Crystal record: Ag4PbBi (F-43m)

Ag4PbBi was modelled from Ag4SnBi (F-43m) by replacing Sn by Pb.

How was it computed?
r2SCAN: meta-GGA DFT (our DFT code), gave the structure
HSE06: hybrid DFT (our DFT code), relaxed for itself
PBEsol: plane-wave DFT (our DFT code), relaxed for itself
SevenNet-l3i5: machine-learned potential, relaxed for itself

Computing times, on virtual CPUs of a shared AMD EPYC server
Method | k-points | One run
r2SCAN (our DFT code) | 8×8×8 | 46 s on 1 CPU
r2SCAN (VASP) | 8×8×8 | not given
PBEsol (our DFT code) | 8×8×8 | 34 s on 1 CPU
r2SCAN+SOC (our DFT code) | 8×8×8 | 85 s on 1 CPU
TM (VASP) | 8×8×8 | not given
HSE06 (our DFT code) | 8×8×8 | 67 s on 8 CPUs
SevenNet-l3i5 | n/a | under 1 s on 1 CPU
One run is the wall time to compute the 6-atom cell from scratch, at fixed geometry with those k-points, plus any analysis of its bands, orbitals and charges, which differs between methods.

r2SCAN: This metal's shear constants change too much with the k-mesh or smearing to give. HSE06 tends to make a metal's bands too wide and its moments too large, so a GGA is often nearer to measurement. The density of states is a broadened average over interpolated bands, and can be 20% or more from the value at the Fermi level itself.

Where are the atoms?
The crystal is cubic (F-43m). Its primitive cell in JSON:
{"lattice_angstrom": [[0.0, 4.0228, 4.0228], [4.0228, 0.0, 4.0228], [4.0228, 4.0228, 0.0]], "species": ["Ag", "Ag", "Ag", "Ag", "Pb", "Bi"], "fractional": [[0.3749, 0.8753, 0.3749], [0.3749, 0.3749, 0.8753], [0.3749, 0.3749, 0.3749], [0.8753, 0.3749, 0.3749], [0.0, 0.0, 0.0], [0.75, 0.75, 0.75]]}

What is known of its stability?
At 0 K, PBEsol finds no imaginary vibration at the zone centre. In r2SCAN it is unstable against its elements.

What does the calculation predict?
Property | r2SCAN | HSE06 | PBEsol | SevenNet-l3i5
Formation energy (eV/atom) | 0.061 | 0.022 | 0.023 | 0.043
Volume per atom (Å³) | 21.70 | 21.97 | 20.86 | 22.30
Bulk modulus (GPa) | 74 | 68 | 84 | 65
Density of states at E_F (states/eV per atom) | 0.37 | 0.34 | 0.37 | n/a
Highest phonon at Γ (cm⁻¹) | n/a | 192 | 211 | 184

It has no band gap in r2SCAN. It has none in HSE06 either.